Relaxed structures: Zr3Ir2PdZnIn2

In Zr3Ir2PdZnIn2, every Zr atom was replaced by Ti, Nb or Hf. Each began in the structure of Zr3Ir2PdZnIn2, and the atoms and the lattice relaxed within its symmetry.

Zr3Ir2PdZnIn2 (Amm2), relaxed in PBEsol (VASP):
{"group": "Amm2", "cell": {"a": 3.375, "b": 12.889, "c": 7.469}, "sites": [["In", "4e", 0.5, 0.1317, 0.7172], ["Ir", "4e", 0.5, 0.1656, 0.0855], ["Pd", "2a", 0, 0, 0.5595], ["Zn", "2b", 0.5, 0, 0.3044], ["Zr", "2a", 0, 0, 0.0006], ["Zr", "4d", 0, 0.1954, 0.3722]]}

Ti3Ir2PdZnIn2 (Amm2), relaxed in PBEsol (VASP):
{"group": "Amm2", "cell": {"a": 3.007, "b": 12.898, "c": 7.464}, "sites": [["In", "4e", 0.5, 0.1388, 0.7252], ["Ir", "4e", 0.5, 0.1649, 0.0879], ["Pd", "2a", 0, 0, 0.5576], ["Ti", "2a", 0, 0, 0.9909], ["Ti", "4d", 0, 0.1882, 0.3752], ["Zn", "2b", 0.5, 0, 0.289]]}

Nb3Ir2PdZnIn2 (Amm2), relaxed in PBEsol (VASP):
{"group": "Amm2", "cell": {"a": 2.931, "b": 13.103, "c": 7.674}, "sites": [["In", "4e", 0.5, 0.14, 0.7276], ["Ir", "4e", 0.5, 0.1678, 0.0842], ["Nb", "2a", 0, 0, 0.9773], ["Nb", "4d", 0, 0.1855, 0.3861], ["Pd", "2a", 0, 0, 0.5579], ["Zn", "2b", 0.5, 0, 0.2834]]}

Hf3Ir2PdZnIn2 (Amm2), relaxed in PBEsol (VASP):
{"group": "Amm2", "cell": {"a": 3.225, "b": 13.016, "c": 7.551}, "sites": [["Hf", "2a", 0, 0, 0.9961], ["Hf", "4d", 0, 0.1913, 0.3744], ["In", "4e", 0.5, 0.134, 0.7204], ["Ir", "4e", 0.5, 0.1662, 0.0852], ["Pd", "2a", 0, 0, 0.5591], ["Zn", "2b", 0.5, 0, 0.2992]]}

Ti3Ir2PdZnIn2 (Amm2), held on the lattice of Zr3Ir2PdZnIn2, relaxed in r2SCAN (VASP):
{"group": "Amm2", "cell": {"a": 3.426, "b": 12.95, "c": 7.506}, "sites": [["In", "4e", 0.5, 0.1384, 0.7196], ["Ir", "4e", 0.5, 0.1575, 0.094], ["Pd", "2a", 0, 0, 0.5653], ["Ti", "2a", 0, 0, 0.018], ["Ti", "4d", 0, 0.181, 0.3459], ["Zn", "2b", 0.5, 0, 0.3119]]}

Ti3Ir2PdZnIn2 (Amm2), held on the lattice of Zr3Ir2PdZnIn2, relaxed in PBEsol (VASP):
{"group": "Amm2", "cell": {"a": 3.379, "b": 12.882, "c": 7.466}, "sites": [["In", "4e", 0.5, 0.1382, 0.7199], ["Ir", "4e", 0.5, 0.1584, 0.093], ["Pd", "2a", 0, 0, 0.5649], ["Ti", "2a", 0, 0, 0.015], ["Ti", "4d", 0, 0.1821, 0.3494], ["Zn", "2b", 0.5, 0, 0.3094]]}
